Relaxed structures: Mg3Se2S

In Mg3Se2S, every Mg atom was replaced by Ca, Zn or Cd. Each began in the structure of Mg3Se2S, and the atoms and the lattice relaxed within its symmetry.

Mg3Se2S (Pm), relaxed in r2SCAN (VASP):
{"group": "Pm", "cell": {"a": 7.176, "b": 4.143, "c": 10.343, "beta": 103.36}, "sites": [["Mg", "1a", 0.0115, 0, 0.0059], ["Mg", "1a", 0.2224, 0, 0.6756], ["Mg", "1a", 0.4338, 0, 0.3311], ["Mg", "1b", 0.4894, 0.5, 0.9946], ["Mg", "1b", 0.7245, 0.5, 0.6655], ["Mg", "1b", 0.9507, 0.5, 0.3245], ["S", "1a", 0.0841, 0, 0.2501], ["S", "1a", 0.3053, 0, 0.9202], ["Se", "1a", 0.5249, 0, 0.5857], ["Se", "1b", 0.0309, 0.5, 0.5814], ["Se", "1b", 0.5818, 0.5, 0.2491], ["Se", "1b", 0.809, 0.5, 0.921]]}

Ca3Se2S (Pm), unstable to distortion according to a learned potential, relaxed in PBEsol (VASP):
{"group": "Pm", "cell": {"a": 8.756, "b": 4.376, "c": 9.222, "beta": 106.74}, "sites": [["Ca", "1a", 0.0487, 0, 0.9771], ["Ca", "1a", 0.3777, 0, 0.7977], ["Ca", "1a", 0.7128, 0, 0.5881], ["Ca", "1b", 0.0595, 0.5, 0.4949], ["Ca", "1b", 0.3779, 0.5, 0.2982], ["Ca", "1b", 0.7047, 0.5, 0.0714], ["S", "1a", 0.0421, 0, 0.6777], ["S", "1a", 0.7099, 0, 0.8892], ["Se", "1a", 0.3552, 0, 0.4877], ["Se", "1b", 0.0397, 0.5, 0.1769], ["Se", "1b", 0.3521, 0.5, 0.9829], ["Se", "1b", 0.7151, 0.5, 0.3901]]}

Zn3Se2S (Pm), relaxed in r2SCAN (VASP):
{"group": "Pm", "cell": {"a": 6.816, "b": 3.937, "c": 9.94, "beta": 103.24}, "sites": [["S", "1a", 0.0835, 0, 0.2487], ["S", "1a", 0.3034, 0, 0.9189], ["Se", "1a", 0.526, 0, 0.5847], ["Se", "1b", 0.0322, 0.5, 0.5816], ["Se", "1b", 0.5817, 0.5, 0.2477], ["Se", "1b", 0.8065, 0.5, 0.9191], ["Zn", "1a", 0.0097, 0, 0.0056], ["Zn", "1a", 0.225, 0, 0.6776], ["Zn", "1a", 0.4341, 0, 0.332], ["Zn", "1b", 0.4873, 0.5, 0.995], ["Zn", "1b", 0.7265, 0.5, 0.6668], ["Zn", "1b", 0.9523, 0.5, 0.3268]]}

Zn3Se2S (Pm), relaxed in PBEsol (VASP):
{"group": "Pm", "cell": {"a": 6.783, "b": 3.917, "c": 9.891, "beta": 103.21}, "sites": [["S", "1a", 0.0835, 0, 0.2487], ["S", "1a", 0.3047, 0, 0.9191], ["Se", "1a", 0.5244, 0, 0.5847], ["Se", "1b", 0.0312, 0.5, 0.5814], ["Se", "1b", 0.5821, 0.5, 0.2478], ["Se", "1b", 0.8079, 0.5, 0.9191], ["Zn", "1a", 0.0114, 0, 0.0059], ["Zn", "1a", 0.2233, 0, 0.678], ["Zn", "1a", 0.4334, 0, 0.3317], ["Zn", "1b", 0.4888, 0.5, 0.9947], ["Zn", "1b", 0.7248, 0.5, 0.6668], ["Zn", "1b", 0.9528, 0.5, 0.3266]]}

Cd3Se2S (Pm), relaxed in r2SCAN (VASP):
{"group": "Pm", "cell": {"a": 7.416, "b": 4.282, "c": 10.764, "beta": 103.28}, "sites": [["Cd", "1a", 0.0097, 0, 0.0054], ["Cd", "1a", 0.2224, 0, 0.6765], ["Cd", "1a", 0.4354, 0, 0.332], ["Cd", "1b", 0.4904, 0.5, 0.995], ["Cd", "1b", 0.7251, 0.5, 0.6661], ["Cd", "1b", 0.9505, 0.5, 0.326], ["S", "1a", 0.0836, 0, 0.2497], ["S", "1a", 0.3051, 0, 0.92], ["Se", "1a", 0.5246, 0, 0.585], ["Se", "1b", 0.031, 0.5, 0.5809], ["Se", "1b", 0.5824, 0.5, 0.2483], ["Se", "1b", 0.8079, 0.5, 0.9196]]}

Cd3Se2S (Pm), relaxed in PBEsol (VASP):
{"group": "Pm", "cell": {"a": 7.356, "b": 4.246, "c": 10.68, "beta": 103.28}, "sites": [["Cd", "1a", 0.0096, 0, 0.0052], ["Cd", "1a", 0.2226, 0, 0.6771], ["Cd", "1a", 0.4349, 0, 0.3318], ["Cd", "1b", 0.4903, 0.5, 0.9952], ["Cd", "1b", 0.7251, 0.5, 0.6659], ["Cd", "1b", 0.9512, 0.5, 0.326], ["S", "1a", 0.0834, 0, 0.2494], ["S", "1a", 0.3052, 0, 0.9202], ["Se", "1a", 0.5242, 0, 0.5849], ["Se", "1b", 0.0312, 0.5, 0.5809], ["Se", "1b", 0.5828, 0.5, 0.2486], ["Se", "1b", 0.8076, 0.5, 0.9193]]}
